Relaxed structures: Al3Ni2

In Al3Ni2, every Al atom was replaced by Fe, Cu or Sn. Each began in the structure of Al3Ni2, and the atoms and the lattice relaxed within its symmetry.

Fe3Ni2 (P-3m1), spin-polarized, relaxed in r2SCAN (VASP):
{"group": "P-3m1", "cell": {"a": 3.902, "c": 4.851}, "sites": [["Fe", "1a", 0, 0, 0], ["Fe", "2d", "1/3", "2/3", 0.6316], ["Ni", "2d", "1/3", "2/3", 0.1406]]}

Sn3Ni2 (P-3m1), unstable to distortion according to a learned potential, relaxed in PBEsol (VASP):
{"group": "P-3m1", "cell": {"a": 4.274, "c": 5.852}, "sites": [["Ni", "2d", "1/3", "2/3", 0.1856], ["Sn", "1a", 0, 0, 0], ["Sn", "2d", "1/3", "2/3", 0.6573]]}

Fe3Ni2 (P-3m1), held on the lattice of Al3Ni2, spin-polarized, relaxed in r2SCAN (VASP):
{"group": "P-3m1", "cell": {"a": 3.999, "c": 4.872}, "sites": [["Fe", "1a", 0, 0, 0], ["Fe", "2d", "1/3", "2/3", 0.6318], ["Ni", "2d", "1/3", "2/3", 0.1385]]}

Fe3Ni2 (P-3m1), held on the lattice of Al3Ni2, spin-polarized, relaxed in PBEsol (VASP):
{"group": "P-3m1", "cell": {"a": 3.998, "c": 4.874}, "sites": [["Fe", "1a", 0, 0, 0], ["Fe", "2d", "1/3", "2/3", 0.632], ["Ni", "2d", "1/3", "2/3", 0.1371]]}
